Computed properties of Ta2Mo3S5Se5 (Cm)

The starting structure is that of MoS2 (R3m), with 2/5 of the Mo replaced by Ta and 1/2 of the S replaced by Se in one ordered arrangement.

Our DFT code relaxed the cell in r2SCAN+D3(BJ), with our DFT code's soft PAW datasets, plane waves to 500 eV, Gaussian smearing of 0.1 eV. That geometry also served for the hybrid HSE06+D3(BJ) (our DFT code) and the hybrid HISS (our DFT code). A copy was also relaxed with rVV10 (our DFT code).

Computing times, on virtual CPUs of a shared AMD EPYC server
Method | k-points | One run
r2SCAN+D3(BJ) (our DFT code) | 9×9×9 | 2.4 min on 12 CPUs
r2SCAN+D3(BJ) (VASP) | 9×9×9 | not given
rVV10 (our DFT code) | 9×9×9 | 3.5 min on 12 CPUs
r2SCAN (our DFT code) | 9×9×9 | 3 min on 4 CPUs
HSE06+D3(BJ) (our DFT code) | 9×9×9 | 4.9 min on 16 CPUs
HISS (our DFT code) | 9×9×9 | 6 min on 16 CPUs
One run is the wall time to compute the 15-atom cell from scratch, at fixed geometry with those k-points, plus any analysis of its bands, orbitals and charges, which differs between methods.

The formation energy's elemental references include the S8 molecule. HSE06+D3(BJ) tends to make a metal's bands too wide and its moments too large, so a GGA is often nearer to measurement. HISS tends to make a metal's bands too wide and its moments too large, so a GGA is often nearer to measurement. HISS is a doubly range-separated hybrid on PBE, with exact exchange only at middle range. The density of states is a broadened average over interpolated bands, and can be 20% or more from the value at the Fermi level itself.

The crystal is monoclinic (Cm). Its primitive cell in extended XYZ format, in Å:
15
Lattice="0 -3.308 0 -6.3081 1.654 -0.0772 -2.0254 1.654 -14.1786" pbc="T T T"
S -6.548 0 -12.516
S -3.255 1.654 -11.974
S -2.815 0 -9.244
S -5.749 0 -6.97
S -2.518 -1.654 -6.497
Se -5.982 1.654 -9.763
Se -5.273 1.654 -4.11
Se -2.195 0 -3.575
Se -4.817 0 -1.229
Se -1.811 -1.654 -0.661
Mo -7.916 1.654 -11.377
Mo -7.519 0 -8.617
Mo -0.442 -1.654 -2.815
Ta -2.042 -1.654 -14.097
Ta -0.864 0 -5.789

Method | Formation energy (eV/atom) | Volume per atom (Å³) | Density of states within 0.4 eV of E_F (states/eV per atom)
r2SCAN+D3(BJ) | −0.979 | 19.69 | 0.37
HSE06+D3(BJ) | n/a | n/a | 0.27
rVV10 | −0.839 | 20.44 | 0.43
HISS | n/a | n/a | 0.24

It has no band gap in r2SCAN+D3(BJ), and the states at the Fermi level are mainly Mo d and Ta d. It has none in HSE06+D3(BJ) or HISS either.